Relaxed structures: PtSSe

One point defect at a time was put into PtSSe: S-on-Se antisite (site 2 of 4); Se interstitial. The perfect cell has 36 atoms. Its lattice was held, and the atoms relaxed.

PtSSe (P3m1), relaxed in r2SCAN+D3(BJ) (VASP):
{"group": "P3m1", "cell": {"a": 3.636, "c": 20.762}, "sites": [["Pt", "1c", "2/3", "1/3", 0.2452], ["Pt", "1c", "2/3", "1/3", 0.513], ["Pt", "1c", "2/3", "1/3", 0.7462], ["Pt", "1c", "2/3", "1/3", 0.9956], ["S", "1a", 0, 0, 0.1874], ["S", "1a", 0, 0, 0.6896], ["S", "1b", "1/3", "2/3", 0.5707], ["S", "1b", "1/3", "2/3", 0.803], ["Se", "1a", 0, 0, 0.449], ["Se", "1a", 0, 0, 0.9308], ["Se", "1b", "1/3", "2/3", 0.0604], ["Se", "1b", "1/3", "2/3", 0.3093]]}

PtSSe (P3m1), relaxed in rev-vdW-DF2 (VASP):
{"group": "P3m1", "cell": {"a": 3.681, "c": 19.76}, "sites": [["Pt", "1b", "1/3", "2/3", 0.2449], ["Pt", "1b", "1/3", "2/3", 0.5121], ["Pt", "1b", "1/3", "2/3", 0.7471], ["Pt", "1b", "1/3", "2/3", 0.9959], ["S", "1a", 0, 0, 0.1843], ["S", "1a", 0, 0, 0.6877], ["S", "1c", "2/3", "1/3", 0.5726], ["S", "1c", "2/3", "1/3", 0.8066], ["Se", "1a", 0, 0, 0.4449], ["Se", "1a", 0, 0, 0.9278], ["Se", "1c", "2/3", "1/3", 0.0639], ["Se", "1c", "2/3", "1/3", 0.3123]]}

A neutral S-on-Se antisite (site 2 of 4) in PtSSe (P3m1), 36-atom cell, relaxed in r2SCAN+D3(BJ) (VASP):
{"group": "P31m", "cell": {"a": 6.298, "c": 20.762}, "sites": [["Pt", "3c", 0, 0.3295, 0.5105], ["Pt", "3c", 0, 0.3333, 0.7451], ["Pt", "3c", 0, 0.3333, 0.9965], ["Pt", "3c", 0, 0.3336, 0.2472], ["S", "1a", 0, 0, 0.1894], ["S", "1a", 0, 0, 0.4535], ["S", "1a", 0, 0, 0.6883], ["S", "2b", "1/3", "2/3", 0.1892], ["S", "2b", "1/3", "2/3", 0.6884], ["S", "3c", 0, 0.663, 0.5679], ["S", "3c", 0, 0.6665, 0.802], ["Se", "1a", 0, 0, 0.9316], ["Se", "2b", "1/3", "2/3", 0.4466], ["Se", "2b", "1/3", "2/3", 0.9316], ["Se", "3c", 0, 0.6667, 0.0613], ["Se", "3c", 0, 0.6674, 0.3112]]}

A neutral S-on-Se antisite (site 2 of 4) in PtSSe (P3m1), 36-atom cell, relaxed in rev-vdW-DF2 (VASP):
{"group": "P31m", "cell": {"a": 6.376, "c": 19.76}, "sites": [["Pt", "3c", 0, 0.3291, 0.5098], ["Pt", "3c", 0, 0.3333, 0.7463], ["Pt", "3c", 0, 0.3333, 0.9965], ["Pt", "3c", 0, 0.3337, 0.2466], ["S", "1a", 0, 0, 0.1862], ["S", "1a", 0, 0, 0.4503], ["S", "1a", 0, 0, 0.6868], ["S", "2b", "1/3", "2/3", 0.1858], ["S", "2b", "1/3", "2/3", 0.6868], ["S", "3c", 0, 0.6625, 0.57], ["S", "3c", 0, 0.6665, 0.8058], ["Se", "1a", 0, 0, 0.9284], ["Se", "2b", "1/3", "2/3", 0.4428], ["Se", "2b", "1/3", "2/3", 0.9284], ["Se", "3c", 0, 0.6666, 0.0646], ["Se", "3c", 0, 0.6674, 0.314]]}

A neutral Se interstitial in PtSSe (P3m1), 36-atom cell, relaxed in r2SCAN+D3(BJ) (VASP):
37
Lattice="0 6.2978 0 -5.454 -3.1489 0 0 0 20.7624" pbc="T T T"
Pt -1.818 -0.985 0.053
Pt -3.636 2.164 0.052
Pt 0 2.164 0.053
Se -3.636 -2.04 1.384
Se -1.817 1.11 1.384
Se -0.001 4.258 1.384
S -3.636 -0.016 3.705
S -5.448 3.13 3.712
S -1.824 3.13 3.712
Pt -3.636 2.072 4.906
Pt 0 2.078 4.894
Pt -1.818 5.227 4.894
Se -1.806 1.02 6.224
Se -3.636 4.171 6.213
Se -0.012 4.169 6.224
Se -3.636 -0.113 8.692
Se -5.318 3.011 8.867
Se -1.954 3.011 8.867
Pt -0.029 2.024 10.089
Pt -1.789 5.173 10.089
Pt -3.636 1.796 10.258
S -1.684 0.877 11.358
S -0.134 4.026 11.358
Se -3.636 -1.402 11.715
S -3.636 2.868 12.295
S -3.636 0.167 14.775
S -0.018 0.165 14.788
S -1.8 3.314 14.788
Pt -5.453 -0.888 15.971
Pt -1.819 -0.888 15.971
Pt -3.636 2.262 15.962
S -3.636 -1.95 17.131
S -5.452 1.209 17.127
S -1.82 1.209 17.127
Se -3.636 0.069 19.481
Se 0 0.07 19.483
Se -1.818 3.219 19.483

A neutral Se interstitial in PtSSe (P3m1), 36-atom cell, relaxed in rev-vdW-DF2 (VASP):
37
Lattice="0 6.3763 0 -5.522 -3.1882 0 0 0 19.7601" pbc="T T T"
Pt -1.84 -1.011 0.059
Pt -3.681 2.175 0.058
Pt 0 2.177 0.059
Se -3.681 -2.081 1.384
Se -1.841 1.108 1.382
Se 0 4.296 1.382
S -3.681 -0.022 3.495
S -5.516 3.169 3.501
S -1.847 3.169 3.501
Pt -3.681 2.09 4.684
Pt -0.001 2.101 4.678
Pt -1.84 5.289 4.678
Se -1.831 1.028 5.997
Se -3.681 4.211 5.985
Se -0.01 4.216 5.997
Se -3.681 -0.091 8.169
Se -5.405 3.101 8.335
Se -1.958 3.101 8.335
Pt -0.03 2.091 9.563
Pt -1.811 5.279 9.563
Pt -3.681 1.858 9.692
S -1.72 0.935 10.829
S -0.121 4.124 10.829
Se -3.681 -1.377 11.183
S -3.681 2.926 11.729
S -0.025 0.138 14.041
S -3.681 0.153 14.029
S -1.815 3.327 14.041
Pt -5.52 -0.928 15.21
Pt -1.842 -0.928 15.21
Pt -3.681 2.262 15.206
S -3.681 -2.001 16.362
S -5.521 1.195 16.356
S -1.841 1.195 16.356
Se -3.681 0.057 18.492
Se 0 0.058 18.494
Se -1.841 3.246 18.494
